Crystal record: Zr2SiN4 (Pm)

This crystal was built from Ge2SiN4 (Pm; itself made from Ge3N4 by substitution) by replacing Ge by Zr.

VASP relaxed the cell in LDA, with PBE PAW potentials (N, Si, Zr_sv), a 520 eV cutoff, Gaussian smearing of 0.02 eV. That geometry also served for the hybrid B3LYP (VASP). A copy was also relaxed with the machine-learned potential PET-OMAD-S.

Computing times, on virtual CPUs of a shared server
Method | k-points | One run
LDA (VASP) | 4×9×4 | 3.4 min on 2 CPUs
revTPSS (VASP) | 4×9×4 | 8 min on 4 CPUs
B3LYP (VASP) | 2×5×2 | 10 min on 12 CPUs
PET-OMAD-S | n/a | under 1 s on 1 CPU
One run is the wall time to compute the 14-atom cell from scratch, at fixed geometry with those k-points, plus any analysis of its bands, orbitals and charges, which differs between methods.

The B3LYP k-mesh misses a band edge, which was reached by a step of 0.25 eV along the LDA bands. In LDA, the conduction edge lies off the points of symmetry and was only roughly located, which at times puts the electron mass 10% or more off.

The crystal is monoclinic, Pm (No. 6), with a = 8.154 Å, b = 3.274 Å, c = 8.345 Å, β = 116.6°. Its sites are N 1a (0.625, 0, 0.312), 1b (0.335, 1/2, 0.702), 1a (0.300, 0, 0.979), 1b (0.007, 1/2, 0.704), 1b (0.320, 1/2, 0.279), 1a (0.655, 0, 0.646), 1b (0.736, 1/2, 0.016), 1a (0.006, 0, 0.380); Si 1a (0.390, 0, 0.218), 1b (0.241, 1/2, 0.852); Zr 1b (0.172, 1/2, 0.433), 1a (0.858, 0, 0.572), 1a (0.753, 0, 0.158), 1b (0.603, 1/2, 0.749). Si has 4 N at 1.71 to 1.89 Å.

Band gap (eV): LDA gives 1.86, B3LYP gives 3.39
Formation energy (eV/atom): LDA gives −1.425, PET-OMAD-S gives −1.239
Volume per atom (Å³): LDA gives 14.24, PET-OMAD-S gives 14.54
Harmonic-mean electron mass (m_e): LDA gives 0.940

In LDA the gap is indirect; the valence edge is mainly N p; the conduction edge is mainly Zr d.

At 0 K, PET-OMAD-S finds it unstable, with imaginary vibration at the zone centre (down to 114i cm⁻¹).